Tetragonal PbSnO2Se from first principles

PbSnO2Se was built from PbTiO2S (Pmm2; itself made from PbTiO3 by substitution) by replacing S by Se, then replacing Ti by Zr, then replacing Zr by Sn.

How was it computed?
The geometry is from PBEsol (GPAW, 800 eV cutoff) under symmetry constraints. Values from the machine-learned potential MACE-MPA-0 and PBE (VASP) follow a separate relaxation.

Computing times, on virtual CPUs of a shared server
Method | k-points | One run
PBEsol (GPAW) | 9×7×9 | 7.1 min on 2 CPUs
PBE (VASP) | 9×7×9 | not given
SCAN (VASP) | 9×7×9 | not given
MACE-MPA-0 | n/a | under 1 s on 1 CPU
One run is the wall time to compute the 5-atom cell from scratch, at fixed geometry with those k-points, plus any analysis of its bands, orbitals and charges, which differs between methods.

A machine-learned potential finds that this structure, once disturbed, distorts and gains at least 258 meV per atom. The density of states is a broadened average over interpolated bands, and can be 20% or more from the value at the Fermi level itself.

Where are the atoms?
The crystal is tetragonal, P4/mmm (No. 123), with a = 4.118 Å, c = 5.304 Å. Its sites are O 2e (0, 1/2, 1/2); Se 1c (1/2, 1/2, 0); Sn 1d (1/2, 1/2, 1/2); Pb 1a (0, 0, 0).

What does the calculation predict?
Property | Method and value
Formation energy (eV/atom) | PBEsol gives −0.827, MACE-MPA-0 gives −0.860, PBE gives −0.784
Volume per atom (Å³) | PBEsol gives 17.99, MACE-MPA-0 gives 19.44, PBE gives 18.92
Bulk modulus (GPa) | MACE-MPA-0 gives 81
Density of states at E_F (states/eV per atom) | PBEsol gives 0.08, PBE gives 0.12
Shear modulus (GPa) | MACE-MPA-0 gives 36
Debye temperature from elasticity (K) | MACE-MPA-0 gives 271
Highest phonon at Γ (cm⁻¹) | MACE-MPA-0 gives 482

It has no band gap in PBEsol, and the states at the Fermi level are mainly O p and Se p.

What is known of its stability?
At 0 K, local-orbital LDA in the program SIESTA finds it unstable, with imaginary vibration at the zone centre (down to 166i cm⁻¹).